Crystal record: BaLaNaS3 (Cmcm)

BaLaNaS3 was built from BaLaAgS3 (Cmcm) by replacing Ag by Na.

How was it computed?
Our DFT code relaxed the cell in HSE06, with our DFT code's soft PAW datasets, plane waves to 420 eV, Gaussian smearing of 0.02 eV. A copy was also relaxed with r2SCAN (our DFT code) and the machine-learned potential PET-OMat-S.

Computing times, on virtual CPUs of a shared AMD EPYC server
Method | k-points | One run
HSE06 (our DFT code) | 6×6×2 | 50 s on 4 CPUs
r2SCAN (our DFT code) | 6×6×2 | 68 s on 1 CPU
mBJ (VASP) | 6×6×2 | not given
PBE0 (our DFT code) | 5×5×2 | 89 s on 2 CPUs
PET-OMat-S | n/a | under 1 s on 1 CPU
One run is the wall time to compute the 12-atom cell from scratch, at fixed geometry with those k-points, plus any analysis of its bands, orbitals and charges, which differs between methods. Semilocal runs correct the energies, forces and stresses of PBE0 (our DFT code) for a coarse k-mesh, and a single run's time leaves them out.

A machine-learned potential finds that this structure, once disturbed, distorts and gains at least 5 meV per atom. The formation energy's elemental references include the S8 molecule.

Where are the atoms?
The crystal is orthorhombic (Cmcm). Its primitive cell in extended XYZ format, in Å:
12
Lattice="0 2.1798 -6.9497 0 2.1798 6.9497 10.8539 0 0" pbc="T T T"
S 2.713 2.18 -5.791
S 8.14 2.18 5.791
S 0.633 2.18 -1.843
S 10.221 2.18 1.843
S 6.06 2.18 1.843
S 4.794 2.18 -1.843
Na 2.713 2.18 -0.277
Na 8.14 2.18 0.277
Ba 2.713 2.18 3.437
Ba 8.14 2.18 -3.437
La 0 0 0
La 5.427 0 0

What does the calculation predict?
Property | Method and value
Band gap (eV) | HSE06 gives 2.97, r2SCAN gives 2.45
Formation energy (eV/atom) | HSE06 gives −2.007, r2SCAN gives −2.127, PET-OMat-S gives −1.815
Volume per atom (Å³) | HSE06 gives 27.40, r2SCAN gives 27.47, PET-OMat-S gives 27.82
Harmonic-mean electron mass (m_e) | r2SCAN gives 0.634

In HSE06 the gap is indirect. PBEsol in the program GPAW has no result, as it didn't converge within the allowed steps.

What is known of its stability?
At 0 K, HSE06 finds no imaginary vibration at the zone centre, though PBEsol in our DFT code finds almost no stiffness against one strain.